Computed properties of Ag2BiGaS4 (I-42m)

Ag2BiGaS4 was built from Cu2InGaS4 (I-42m) by replacing Cu by Ag, then replacing In by Bi.

r2SCAN: meta-GGA DFT (VASP), gave the structure
G0W0@r2SCAN: many-body GW (VASP), at the r2SCAN geometry
PBEsol: plane-wave DFT (VASP), relaxed for itself

Computing times, on virtual CPUs of a shared Intel Xeon server
Method | k-points | One run
r2SCAN (VASP) | 6×6×6 | not given
r2SCAN (GPAW) | 6×6×6 | 3.6 min on 8 CPUs
PBEsol (VASP) | 6×6×6 | not given
LAK (VASP) | 6×6×6 | not given
MVS (VASP) | 6×6×6 | not given
CAM-B3LYP (VASP) | 3×3×3 | not given
HSE06 (VASP) | 3×3×3 | not given
G0W0@r2SCAN (VASP) | 3×3×3 | not given
evGW0@r2SCAN (VASP) | 3×3×3 | not given
One run is the wall time to compute the 8-atom cell from scratch, at fixed geometry with those k-points, plus any analysis of its bands, orbitals and charges, which differs between methods. Semilocal runs correct the energies, forces and stresses of HSE06 (VASP) for a coarse k-mesh, and a single run's time leaves them out.

A machine-learned potential finds that this structure, once disturbed, distorts and gains at least 8 meV per atom. The G0W0@r2SCAN k-mesh misses a band edge, which was reached by a step of 0.25 eV along the r2SCAN bands. Spin-orbit coupling is left out of the properties listed below, though the crystal holds Bi. The formation energy's elemental references include the S8 molecule.

The crystal is tetragonal (I-42m). Its primitive cell in extended XYZ format, in Å:
8
Lattice="-2.9174 2.9174 5.7696 2.9174 -2.9174 5.7696 2.9174 2.9174 -5.7696" pbc="T T T"
S 1.273 -1.273 4.353
S 1.644 1.644 1.416
S -1.273 1.273 4.353
S 1.273 1.273 7.186
Ag 2.917 0 2.885
Ag 0 2.917 2.885
Ga 0 0 5.77
Bi 0 0 0

At 0 K, r2SCAN finds it unstable against strain.

Property | r2SCAN | G0W0@r2SCAN | PBEsol
Band gap (eV) | 0.83 | 1.35 | 0.58
Formation energy (eV/atom) | −0.399 | n/a | −0.315
Volume per atom (Å³) | 24.55 | n/a | 23.77
Harmonic-mean electron mass (m_e) | 0.612 | n/a | 0.601

In r2SCAN the gap is indirect; the valence edge is mainly S p. The self-consistent evGW0@r2SCAN in the program VASP gives a band gap of 1.40 eV. CAM-B3LYP typically makes a semiconductor's gap 2.5 eV too wide. The hybrid CAM-B3LYP in the program VASP disagrees on the band gap, giving 3.76 eV.